Relaxed structures: Sr2CoH6

Films of Sr2CoH6 with (111) faces were cut to different thicknesses. Each has the bulk's composition, and bare surfaces. Indices refer to the conventional cell of the ordered crystal (Fm-3m). The in-plane lattice was held at the bulk's, and all atoms relaxed.

Sr2CoH6 (Fm-3m), relaxed in PBE (GPAW):
{"group": "Fm-3m", "cell": {"a": 7.442}, "sites": [["Co", "4a", 0, 0, 0], ["H", "24e", 0, 0, 0.2159], ["Sr", "8c", 0.25, 0.25, 0.25]]}

The (111) surface of Sr2CoH6 (Fm-3m), 4.3 Å film, relaxed in PBE (GPAW):
9
Lattice="5.2621 0 0 -2.6311 4.5571 0 0 0 15.1456" pbc="T T F"
Sr 0 0 6.555
H 2.631 0.184 6.651
H 1.475 2.186 6.651
H 3.787 2.186 6.651
Co 2.631 1.519 7.573
H 1.475 0.852 8.495
H 3.787 0.852 8.495
H 2.631 2.854 8.495
Sr 0 3.038 8.591

The (111) surface of Sr2CoH6 (Fm-3m), 8.6 Å film, relaxed in PBE (GPAW):
18
Lattice="5.2621 0 0 -2.6311 4.5571 0 0 0 19.4367" pbc="T T F"
Sr 0 0 6.572
H 2.631 0.193 6.629
H 1.483 2.182 6.629
H 3.779 2.182 6.629
Co 2.631 1.519 7.545
H 1.492 0.861 8.48
H 3.77 0.861 8.48
H 2.631 2.834 8.48
Sr 0 3.038 8.659
Sr 2.631 1.519 10.777
H 0 1.723 10.957
H -1.139 3.696 10.957
H 1.139 3.696 10.957
Co 0 3.038 11.892
H -1.148 2.375 12.808
H 1.148 2.375 12.808
H 0 4.364 12.808
Sr 0 0 12.865

The (111) surface of Sr2CoH6 (Fm-3m), 12.9 Å film, relaxed in PBE (GPAW):
27
Lattice="5.2621 0 0 -2.6311 4.5571 0 0 0 23.7279" pbc="T T F"
Sr 0 0 6.567
H 2.631 0.193 6.622
H 1.482 2.182 6.622
H 3.78 2.182 6.622
Co 2.631 1.519 7.537
H 1.492 0.861 8.474
H 3.771 0.861 8.474
H 2.631 2.835 8.474
Sr 0 3.038 8.651
Sr 2.631 1.519 10.786
H 0 1.727 10.937
H -1.136 3.694 10.937
H 1.136 3.694 10.937
Co 0 3.038 11.864
H -1.136 2.382 12.791
H 1.136 2.382 12.791
H 0 4.349 12.791
Sr 0 0 12.942
Sr 0 3.038 15.077
H 1.139 0.658 15.254
H 4.123 0.658 15.254
H 2.631 3.241 15.254
Co 0 0 16.191
H 0 1.326 17.106
H -1.483 3.894 17.106
H 1.482 3.894 17.106
Sr 2.631 1.519 17.161

The (111) surface of Sr2CoH6 (Fm-3m), 17.2 Å film, relaxed in PBE (GPAW):
36
Lattice="5.2621 0 0 -2.6311 4.5571 0 0 0 28.019" pbc="T T F"
Sr 0 0 6.56
H 2.631 0.193 6.617
H 1.483 2.182 6.617
H 3.779 2.182 6.617
Co 2.631 1.519 7.533
H 1.491 0.861 8.469
H 3.771 0.861 8.469
H 2.631 2.835 8.469
Sr 0 3.038 8.648
Sr 2.631 1.519 10.783
H 0 1.726 10.933
H -1.136 3.694 10.933
H 1.136 3.694 10.933
Co 0 3.038 11.859
H -1.136 2.382 12.787
H 1.136 2.382 12.787
H 0 4.35 12.787
Sr 0 0 12.934
Sr 0 3.038 15.085
H 1.136 0.656 15.232
H 4.126 0.656 15.232
H 2.631 3.245 15.232
Co 0 0 16.16
H 0 1.312 17.086
H -1.495 3.901 17.086
H 1.495 3.901 17.086
Sr 2.631 1.519 17.236
Sr 0 0 19.371
H 2.631 0.203 19.55
H 1.491 2.177 19.55
H 3.771 2.177 19.55
Co 2.631 1.519 20.486
H 1.483 0.856 21.402
H 3.779 0.856 21.402
H 2.631 2.845 21.402
Sr 0 3.038 21.459
